Relaxed structures: PtNi7

Biaxial strain was applied to PtNi7 in the (0001) plane. Positive strain is tensile. The atoms and the rest of the lattice relaxed, so that the only stress is the imposed one.

PtNi7 (P-6m2), spin-polarized, relaxed in r2SCAN:
{"group": "P-6m2", "cell": {"a": 5.018, "c": 4.137}, "sites": [["Ni", "1e", "2/3", "1/3", 0], ["Ni", "3j", 0.1707, 0.3414, 0], ["Ni", "3k", 0.0018, 0.5009, 0.5], ["Pt", "1b", 0, 0, 0.5]]}

PtNi7 (P-6m2), -2.4% biaxial strain in the (0001) plane, spin-polarized, relaxed in r2SCAN:
{"group": "P-6m2", "cell": {"a": 4.897, "c": 4.21}, "sites": [["Ni", "1e", "2/3", "1/3", 0], ["Ni", "3j", 0.1697, 0.3394, 0], ["Ni", "3k", 0.0009, 0.5004, 0.5], ["Pt", "1b", 0, 0, 0.5]]}

PtNi7 (P-6m2), -2.4% biaxial strain in the (0001) plane, spin-polarized, relaxed in PBEsol:
{"group": "P-6m2", "cell": {"a": 4.883, "c": 4.17}, "sites": [["Ni", "1e", "2/3", "1/3", 0], ["Ni", "3j", 0.1699, 0.3399, 0], ["Ni", "3k", 0.5001, 0.0001, 0.5], ["Pt", "1b", 0, 0, 0.5]]}

PtNi7 (P-6m2), -1.2% biaxial strain in the (0001) plane, spin-polarized, relaxed in r2SCAN:
{"group": "P-6m2", "cell": {"a": 4.957, "c": 4.175}, "sites": [["Ni", "1e", "2/3", "1/3", 0], ["Ni", "3j", 0.1702, 0.3403, 0], ["Ni", "3k", 0.0012, 0.5006, 0.5], ["Pt", "1b", 0, 0, 0.5]]}

PtNi7 (P-6m2), -1.2% biaxial strain in the (0001) plane, spin-polarized, relaxed in PBEsol:
{"group": "P-6m2", "cell": {"a": 4.943, "c": 4.133}, "sites": [["Ni", "1e", "2/3", "1/3", 0], ["Ni", "3j", 0.1704, 0.3408, 0], ["Ni", "3k", 0.5001, 0.0003, 0.5], ["Pt", "1b", 0, 0, 0.5]]}

PtNi7 (P-6m2), +1.2% biaxial strain in the (0001) plane, spin-polarized, relaxed in r2SCAN:
{"group": "P-6m2", "cell": {"a": 5.078, "c": 4.099}, "sites": [["Ni", "1e", "2/3", "1/3", 0], ["Ni", "3j", 0.1713, 0.3426, 0], ["Ni", "3k", 0.0026, 0.5013, 0.5], ["Pt", "1b", 0, 0, 0.5]]}

PtNi7 (P-6m2), +1.2% biaxial strain in the (0001) plane, spin-polarized, relaxed in PBEsol:
{"group": "P-6m2", "cell": {"a": 5.063, "c": 4.054}, "sites": [["Ni", "1e", "2/3", "1/3", 0], ["Ni", "3j", 0.1716, 0.3433, 0], ["Ni", "3k", 0.5003, 0.0007, 0.5], ["Pt", "1b", 0, 0, 0.5]]}

PtNi7 (P-6m2), +2.4% biaxial strain in the (0001) plane, spin-polarized, relaxed in r2SCAN:
{"group": "P-6m2", "cell": {"a": 5.138, "c": 4.048}, "sites": [["Ni", "1e", "2/3", "1/3", 0], ["Ni", "3j", 0.172, 0.344, 0], ["Ni", "3k", 0.5017, 0.0035, 0.5], ["Pt", "1b", 0, 0, 0.5]]}

PtNi7 (P-6m2), +2.4% biaxial strain in the (0001) plane, spin-polarized, relaxed in PBEsol:
{"group": "P-6m2", "cell": {"a": 5.123, "c": 4.013}, "sites": [["Ni", "1e", "2/3", "1/3", 0], ["Ni", "3j", 0.1724, 0.3449, 0], ["Ni", "3k", 0.5004, 0.0009, 0.5], ["Pt", "1b", 0, 0, 0.5]]}

PtNi7 (P-6m2), +2.4% biaxial strain in the (0001) plane, other dimensions held, spin-polarized, relaxed in r2SCAN:
{"group": "P-6m2", "cell": {"a": 5.138, "c": 4.137}, "sites": [["Ni", "1e", "2/3", "1/3", 0], ["Ni", "3j", 0.1711, 0.3423, 0], ["Ni", "3k", 0.0035, 0.5018, 0.5], ["Pt", "1b", 0, 0, 0.5]]}

PtNi7 (P-6m2), +2.4% biaxial strain in the (0001) plane, other dimensions held, spin-polarized, relaxed in PBEsol:
{"group": "P-6m2", "cell": {"a": 5.123, "c": 4.095}, "sites": [["Ni", "1e", "2/3", "1/3", 0], ["Ni", "3j", 0.1716, 0.3431, 0], ["Ni", "3k", 0.5003, 0.0007, 0.5], ["Pt", "1b", 0, 0, 0.5]]}
